Crystal record: NbTaGe2 (P4/mmm)

This crystal was modelled from TiTaC2 (P4/mmm; itself made from TaC by substitution) by replacing Ti by Nb, then replacing C by Ge.

GPAW relaxed the cell in PBE, with GPAW's PBE PAW data sets, plane waves to 500 eV, Gaussian smearing of 0.1 eV. That geometry also served for SCAN (VASP). A copy was also relaxed with the machine-learned potential PET-MAD-S 1.6.

Computing times, on virtual CPUs of a shared server
Method | k-points | One run
PBE (GPAW) | 10×10×7 | 46 s on 2 CPUs
SCAN (VASP) | 10×10×7 | not given
PET-MAD-S 1.6 | n/a | under 1 s on 1 CPU
One run is the wall time to compute the 4-atom cell from scratch, at fixed geometry with those k-points, plus any analysis of its bands, orbitals and charges, which differs between methods.

A machine-learned potential finds that this structure, once disturbed, distorts and gains at least 224 meV per atom. The density of states is a broadened average over interpolated bands, and can be 20% or more from the value at the Fermi level itself. The Fermi velocity is from interpolated bands, which at times puts it 10 to 20% too low.

The crystal is tetragonal (P4/mmm). Its primitive cell in fractional coordinates:
a, b, c = 3.716, 3.716, 5.264 Å; α, β, γ = 90°, 90°, 90°
Ge 0 0 0.5
Ge 0.5 0.5 0
Nb 0.5 0.5 0.5
Ta 0 0 0

Property | PBE | PET-MAD-S 1.6 | SCAN
Formation energy (eV/atom) | 0.002 | −0.045 | n/a
Volume per atom (Å³) | 18.17 | 17.81 | n/a
Bulk modulus (GPa) | 148 | 148 | n/a
Density of states at E_F (states/eV per atom) | 0.70 | n/a | 0.67
Shear modulus (GPa) | 58 | 53 | n/a
Debye temperature from elasticity (K) | 311 | 298 | n/a
Highest phonon at Γ (cm⁻¹) | n/a | 262 | n/a
Mean Fermi velocity (10⁵ m/s) | 4.9 | n/a | 5.4

It has no band gap in PBE, and the states at the Fermi level are mainly Nb d and Ta d.

At 0 K, local-orbital LDA in the program SIESTA finds it unstable, with imaginary vibration at the zone centre (down to 44i cm⁻¹).